Computed properties of Ba2Mg2SiGe (Pmc21)

Ba2Mg2SiGe was derived from BaMgSi (Pnma) by replacing 50% of the Si by Ge in an ordered pattern.

Method
We optimised the atoms and lattice with plane-wave r2SCAN in VASP, keeping the symmetry. We then ran the hybrid HSE06 (VASP) on the result. For comparison we relaxed it with PBEsol (GPAW).

Computing times, on virtual CPUs of a shared Intel Xeon server
Method | k-points | One run
r2SCAN (VASP) | 3×5×3 | not given
r2SCAN (GPAW) | 3×5×3 | 5.2 min on 4 CPUs
PBEsol (GPAW) | 3×5×3 | 2.7 min on 2 CPUs
rSCAN (GPAW) | 3×5×3 | 5.5 min on 4 CPUs
mBEEF (VASP) | 3×5×3 | not given
HSE06 (VASP) | 2×3×2 | not given
revM06 (VASP) | 2×3×2 | not given
One run is the wall time to compute the 12-atom cell from scratch, at fixed geometry with those k-points, plus any analysis of its bands, orbitals and charges, which differs between methods. Semilocal runs correct the energies, forces and stresses of revM06 (VASP) for a coarse k-mesh, and a single run's time leaves them out.

Structure
{"space_group": "Pmc21 (No. 26)", "abc_angstrom": [4.788, 8.555, 8.223], "angles": [90, 90, 90], "sites": [["Mg", "2b", 0.5, 0.186, 0.8593], ["Mg", "2a", 0, 0.3184, 0.1403], ["Ge", "2b", 0.5, 0.1432, 0.2026], ["Si", "2a", 0, 0.6426, 0.2979], ["Ba", "2b", 0.5, 0.4298, 0.4873], ["Ba", "2a", 0, 0.0687, 0.5126]]}

Properties
Band gap (eV): r2SCAN gives 0.29, HSE06 gives 0.39
Formation energy (eV/atom): r2SCAN gives −0.506, PBEsol gives −0.450
Volume per atom (Å³): r2SCAN gives 28.07, PBEsol gives 27.20
Bulk modulus (GPa): r2SCAN gives 34, PBEsol gives 38
Shear modulus (GPa): r2SCAN gives 22, PBEsol gives 25
Debye temperature from elasticity (K): r2SCAN gives 248, PBEsol gives 263

The r2SCAN gap is so narrow that the bands may be crossed or inverted. revM06 typically makes a semiconductor's gap 1.3 eV too wide. The hybrid revM06 in the program VASP disagrees on the band gap, giving 1.40 eV. Local-orbital BLYP in the program SIESTA has no result, as it relaxes the crystal to another structure.

Stability
At 0 K, PBEsol finds no imaginary vibration at the zone centre.